Relaxed structures: C3H20N4O10

In C3H20N4O10, every O atom was replaced by S or Se. Each began in the structure of C3H20N4O10, and the atoms and the lattice relaxed within its symmetry.

C3H20N4O10 (Fmm2), relaxed in r2SCAN+rVV10:
{"group": "Fmm2", "cell": {"a": 6.93, "b": 15.744, "c": 10.497}, "sites": [["C", "4a", 0, 0, 0.0685], ["C", "8c", 0, 0.2244, 0.5834], ["H", "8c", 0, 0.0501, 0.6135], ["H", "8c", 0, 0.1545, 0.0543], ["H", "16e", 0.1579, 0.076, 0.8617], ["H", "16e", 0.163, 0.1696, 0.7843], ["H", "16e", 0.1655, 0.1452, 0.3946], ["H", "16e", 0.1691, 0.0959, 0.2511], ["N", "16e", 0.2472, 0.1217, 0.8231], ["O", "4a", 0, 0, 0.6684], ["O", "4a", 0, 0, 0.9457], ["O", "8c", 0, 0.0705, 0.13], ["O", "8c", 0, 0.1518, 0.5314], ["O", "8c", 0, 0.2095, 0.0032], ["O", "8c", 0, 0.2387, 0.7017]]}

C3H20N4S10 (Fmm2), relaxed in rVV10:
{"group": "Fmm2", "cell": {"a": 7.998, "b": 19.908, "c": 12.779}, "sites": [["C", "4a", 0, 0, 0.0805], ["C", "8c", 0, 0.2186, 0.573], ["H", "8c", 0, 0.0513, 0.6264], ["H", "8c", 0, 0.1608, 0.0429], ["H", "16e", 0.1605, 0.0849, 0.8628], ["H", "16e", 0.1662, 0.1558, 0.7854], ["H", "16e", 0.183, 0.1409, 0.3792], ["H", "16e", 0.1901, 0.0938, 0.268], ["N", "16e", 0.2374, 0.1192, 0.8238], ["S", "4a", 0, 0, 0.6986], ["S", "4a", 0, 0, 0.944], ["S", "8c", 0, 0.0755, 0.1451], ["S", "8c", 0, 0.1397, 0.5198], ["S", "8c", 0, 0.2177, 0.978], ["S", "8c", 0, 0.2368, 0.7031]]}

C3H20N4S10 (Fmm2), relaxed in r2SCAN+rVV10:
{"group": "Fmm2", "cell": {"a": 7.999, "b": 19.512, "c": 12.791}, "sites": [["C", "4a", 0, 0, 0.0821], ["C", "8c", 0, 0.2193, 0.5719], ["H", "8c", 0, 0.052, 0.6299], ["H", "8c", 0, 0.1582, 0.0434], ["H", "16e", 0.1608, 0.0861, 0.863], ["H", "16e", 0.1653, 0.1567, 0.7841], ["H", "16e", 0.185, 0.1433, 0.3771], ["H", "16e", 0.1916, 0.0941, 0.2687], ["N", "16e", 0.2364, 0.1203, 0.8232], ["S", "4a", 0, 0, 0.7018], ["S", "4a", 0, 0, 0.9471], ["S", "8c", 0, 0.0762, 0.1467], ["S", "8c", 0, 0.1394, 0.5196], ["S", "8c", 0, 0.2161, 0.9781], ["S", "8c", 0, 0.238, 0.7009]]}

C3H20N4S10 (Fmm2), relaxed in HSE06+D3(BJ):
{"group": "Fmm2", "cell": {"a": 8.026, "b": 19.849, "c": 12.63}, "sites": [["C", "4a", 0, 0, 0.0807], ["C", "8c", 0, 0.2177, 0.5732], ["H", "8c", 0, 0.051, 0.6247], ["H", "8c", 0, 0.1625, 0.0461], ["H", "16e", 0.1615, 0.0839, 0.8625], ["H", "16e", 0.1663, 0.1542, 0.7853], ["H", "16e", 0.185, 0.1399, 0.3789], ["H", "16e", 0.191, 0.0931, 0.2678], ["N", "16e", 0.237, 0.1181, 0.8236], ["S", "4a", 0, 0, 0.6967], ["S", "4a", 0, 0, 0.9443], ["S", "8c", 0, 0.0748, 0.1456], ["S", "8c", 0, 0.14, 0.518], ["S", "8c", 0, 0.2182, 0.9803], ["S", "8c", 0, 0.2347, 0.7035]]}

C3H20N4Se10 (Fmm2), unstable to distortion according to a learned potential, relaxed in rVV10:
{"group": "Fmm2", "cell": {"a": 8.277, "b": 20.611, "c": 13.605}, "sites": [["C", "4a", 0, 0, 0.0826], ["C", "8c", 0, 0.2169, 0.5699], ["H", "8c", 0, 0.0541, 0.6313], ["H", "8c", 0, 0.1571, 0.0387], ["H", "16e", 0.1624, 0.0866, 0.8611], ["H", "16e", 0.1694, 0.1547, 0.7877], ["H", "16e", 0.1852, 0.1402, 0.3763], ["H", "16e", 0.1929, 0.0944, 0.272], ["N", "16e", 0.2375, 0.1193, 0.8243], ["Se", "4a", 0, 0, 0.7075], ["Se", "4a", 0, 0, 0.9429], ["Se", "8c", 0, 0.0797, 0.1477], ["Se", "8c", 0, 0.1333, 0.5174], ["Se", "8c", 0, 0.2181, 0.9707], ["Se", "8c", 0, 0.2373, 0.7032]]}

C3H20N4Se10 (Fmm2), unstable to distortion according to a learned potential, relaxed in r2SCAN+rVV10:
{"group": "Fmm2", "cell": {"a": 8.322, "b": 20.119, "c": 13.557}, "sites": [["C", "4a", 0, 0, 0.0842], ["C", "8c", 0, 0.217, 0.5685], ["H", "8c", 0, 0.0547, 0.6329], ["H", "8c", 0, 0.1548, 0.0421], ["H", "16e", 0.1626, 0.0875, 0.8619], ["H", "16e", 0.1675, 0.1551, 0.786], ["H", "16e", 0.1883, 0.1426, 0.3741], ["H", "16e", 0.1956, 0.0943, 0.2727], ["N", "16e", 0.2358, 0.1202, 0.8237], ["Se", "4a", 0, 0, 0.709], ["Se", "4a", 0, 0, 0.9462], ["Se", "8c", 0, 0.0802, 0.1499], ["Se", "8c", 0, 0.1326, 0.5159], ["Se", "8c", 0, 0.2162, 0.9719], ["Se", "8c", 0, 0.2372, 0.7008]]}

C3H20N4Se10 (Fmm2), unstable to distortion according to a learned potential, relaxed in HSE06+D3(BJ):
{"group": "Fmm2", "cell": {"a": 8.211, "b": 20.446, "c": 13.419}, "sites": [["C", "4a", 0, 0, 0.0822], ["C", "8c", 0, 0.2165, 0.5704], ["H", "8c", 0, 0.0537, 0.6311], ["H", "8c", 0, 0.1584, 0.0407], ["H", "16e", 0.1631, 0.0859, 0.8604], ["H", "16e", 0.1694, 0.1541, 0.7876], ["H", "16e", 0.186, 0.1397, 0.3763], ["H", "16e", 0.1926, 0.0944, 0.2715], ["N", "16e", 0.2376, 0.1189, 0.824], ["Se", "4a", 0, 0, 0.7066], ["Se", "4a", 0, 0, 0.9432], ["Se", "8c", 0, 0.0789, 0.1473], ["Se", "8c", 0, 0.134, 0.5171], ["Se", "8c", 0, 0.2185, 0.9729], ["Se", "8c", 0, 0.2362, 0.7032]]}
